Relaxed structures: ZnAg3

In ZnAg3, every Ag atom was replaced by Li or Au. Each began in the structure of ZnAg3, and the atoms and the lattice relaxed within its symmetry.

ZnAg3 (Pm-3m), relaxed in rMS-RPBEl (VASP):
{"group": "Pm-3m", "cell": {"a": 4.044}, "sites": [["Ag", "3c", 0, 0.5, 0.5], ["Zn", "1a", 0, 0, 0]]}

ZnAg3 (Pm-3m), relaxed in MS2 (GPAW):
{"group": "Pm-3m", "cell": {"a": 4.002}, "sites": [["Ag", "3c", 0, 0.5, 0.5], ["Zn", "1a", 0, 0, 0]]}

ZnAg3 (Pm-3m), relaxed in HSEsol (our DFT code):
{"group": "Pm-3m", "cell": {"a": 4.014}, "sites": [["Ag", "3c", 0, 0.5, 0.5], ["Zn", "1a", 0, 0, 0]]}

ZnLi3 (Pm-3m), relaxed in r2SCAN (our DFT code):
{"group": "Pm-3m", "cell": {"a": 4.05}, "sites": [["Li", "3c", 0, 0.5, 0.5], ["Zn", "1a", 0, 0, 0]]}

ZnLi3 (Pm-3m), relaxed in PBEsol (our DFT code):
{"group": "Pm-3m", "cell": {"a": 4.012}, "sites": [["Li", "3c", 0, 0.5, 0.5], ["Zn", "1a", 0, 0, 0]]}

ZnLi3 (Pm-3m), relaxed in LDA (VASP):
{"group": "Pm-3m", "cell": {"a": 3.922}, "sites": [["Li", "3c", 0, 0.5, 0.5], ["Zn", "1a", 0, 0, 0]]}

ZnLi3 (Pm-3m), relaxed in rMS-RPBEl (VASP):
{"group": "Pm-3m", "cell": {"a": 4.115}, "sites": [["Li", "3c", 0, 0.5, 0.5], ["Zn", "1a", 0, 0, 0]]}

ZnLi3 (Pm-3m), relaxed in MS2 (GPAW):
{"group": "Pm-3m", "cell": {"a": 4.02}, "sites": [["Li", "3c", 0, 0.5, 0.5], ["Zn", "1a", 0, 0, 0]]}

ZnLi3 (Pm-3m), relaxed in HSE06 (our DFT code):
{"group": "Pm-3m", "cell": {"a": 4.078}, "sites": [["Li", "3c", 0, 0.5, 0.5], ["Zn", "1a", 0, 0, 0]]}

ZnLi3 (Pm-3m), relaxed in HSEsol (our DFT code):
{"group": "Pm-3m", "cell": {"a": 4.045}, "sites": [["Li", "3c", 0, 0.5, 0.5], ["Zn", "1a", 0, 0, 0]]}

ZnAu3 (Pm-3m), relaxed in LDA (VASP):
{"group": "Pm-3m", "cell": {"a": 3.992}, "sites": [["Au", "3c", 0, 0.5, 0.5], ["Zn", "1a", 0, 0, 0]]}

ZnAu3 (Pm-3m), relaxed in rMS-RPBEl (VASP):
{"group": "Pm-3m", "cell": {"a": 4.032}, "sites": [["Au", "3c", 0, 0.5, 0.5], ["Zn", "1a", 0, 0, 0]]}

ZnAu3 (Pm-3m), relaxed in MS2 (GPAW):
{"group": "Pm-3m", "cell": {"a": 4.027}, "sites": [["Au", "3c", 0, 0.5, 0.5], ["Zn", "1a", 0, 0, 0]]}

ZnAu3 (Pm-3m), relaxed in HSEsol (our DFT code):
{"group": "Pm-3m", "cell": {"a": 4.017}, "sites": [["Au", "3c", 0, 0.5, 0.5], ["Zn", "1a", 0, 0, 0]]}

ZnLi3 (Pm-3m), held on the lattice of ZnAg3, relaxed in r2SCAN (our DFT code):
{"group": "Pm-3m", "cell": {"a": 4.04}, "sites": [["Li", "3c", 0, 0.5, 0.5], ["Zn", "1a", 0, 0, 0]]}

ZnLi3 (Pm-3m), held on the lattice of ZnAg3, relaxed in PBEsol (our DFT code):
{"group": "Pm-3m", "cell": {"a": 4.0}, "sites": [["Li", "3c", 0, 0.5, 0.5], ["Zn", "1a", 0, 0, 0]]}

ZnLi3 (Pm-3m), held on the lattice of ZnAg3, relaxed in LDA (VASP):
{"group": "Pm-3m", "cell": {"a": 3.952}, "sites": [["Li", "3c", 0, 0.5, 0.5], ["Zn", "1a", 0, 0, 0]]}

ZnLi3 (Pm-3m), held on the lattice of ZnAg3, relaxed in rMS-RPBEl (VASP):
{"group": "Pm-3m", "cell": {"a": 4.043}, "sites": [["Li", "3c", 0, 0.5, 0.5], ["Zn", "1a", 0, 0, 0]]}

ZnLi3 (Pm-3m), held on the lattice of ZnAg3, relaxed in MS2 (GPAW):
{"group": "Pm-3m", "cell": {"a": 4.002}, "sites": [["Li", "3c", 0, 0.5, 0.5], ["Zn", "1a", 0, 0, 0]]}

ZnLi3 (Pm-3m), held on the lattice of ZnAg3, relaxed in HSE06 (our DFT code):
{"group": "Pm-3m", "cell": {"a": 4.076}, "sites": [["Li", "3c", 0, 0.5, 0.5], ["Zn", "1a", 0, 0, 0]]}

ZnLi3 (Pm-3m), held on the lattice of ZnAg3, relaxed in HSEsol (our DFT code):
{"group": "Pm-3m", "cell": {"a": 4.014}, "sites": [["Li", "3c", 0, 0.5, 0.5], ["Zn", "1a", 0, 0, 0]]}
